Magnetic moments of Y4Fe9Ge2Si3 (R-3m)

The starting structure is that of Y4Rh9Si5 (R-3m), with Rh replaced by Fe, and the Si on one of its sites replaced by Ge.

Method
VASP relaxed the atoms and the lattice in PBE, with PBE PAW potentials (Si, Fe_pv, Ge_d, Y_sv), a 520 eV cutoff, Gaussian smearing of 0.1 eV and 6×6×6 k-points along the computed cell's own vectors. The spins are collinear and spin–orbit coupling is left out, so no moment has an orbital part. An atom's moment is the part within a sphere round it, so the atoms' moments needn't add up to the cell's. In a test, such moments on V to Ni lay typically 0.2 to 0.4 μB from measured ordered moments. In a test, a search of spin orders like the one below ended with antiparallel spins for three in four known antiferromagnets, and with parallel ones for seven in eight ferromagnets.

Computing times, on virtual CPUs of a shared server
Method | k-points | Work | Runs | Total CPU time
PBE (VASP) | 6×6×6 | 1 cell of 18 atoms, relaxed | 6 | 11 h
A total includes any relaxation, mostly from another method's geometry, and further runs for band edges, spin states, other properties or references, whose cells and meshes can differ.

The PBE formation energy is against the pure elements, each relaxed by the same method, and has no fitted corrections. In a test on known compounds, such values lay typically 0.05 eV per atom from measured enthalpies, and over 0.18 in one case of ten. It doesn't show whether the crystal is stable against other compounds.

Results
Property | Method and value
Net spin moment of the 18-atom cell | PBE gives 4.09 μB
Formation energy | PBE gives −0.425 eV/atom
Volume | PBE gives 15.06 Å³ per atom

In PBE the state given has antiparallel spins that don't cancel, and no gap or one of under 0.1 eV. Its spins started with sizes of 3 μB on Fe. The crystal was first relaxed from a start with parallel spins, and two other patterns of signs were then tried at that geometry. The lower lay 6 meV per atom of Fe below the first state, so it was relaxed in its turn and is the one given. The first had parallel spins, with a net moment of 12.52 μB for this cell. So small a difference leaves the true order open. The relaxation kept the symmetry of the atoms and their starting spins. Any distortions of under 0.02 Å were then averaged out.

Structure
The crystal is trigonal (R-3m). Its 18-atom cell in POSCAR format:
Y4Fe9Ge2Si3
1.0
-5.1804 0 0
2.5902 -4.4863 0
2.5902 1.4954 11.6672
Si Fe Ge Y
3 9 2 4
Direct
0.4412 0.7206 0.1617
0 0.5 0.5
0.5588 0.2794 0.8383
0.7725 0.3862 0.6732
0.7131 0.0993 0.3268
0.5 0.5 0
0.7131 0.6138 0.3268
0 0.5 0
0.2869 0.9007 0.6732
0.5 0 0
0.2275 0.6138 0.3268
0.2869 0.3862 0.6732
0.2242 0.6121 0.8362
0.7758 0.3879 0.1638
0.1019 0.0509 0.1528
0.2971 0.1486 0.4457
0.7029 0.8514 0.5543
0.8981 0.9491 0.8472

Spin moments in μB, in the same order of atoms:
PBE: 0.01 0.01 −0.07 1.75 −1.76 1.58 −1.76 1.58 1.75 1.58 −1.76 1.75 −0.08 0.00 0.00 0.13 −0.14 −0.29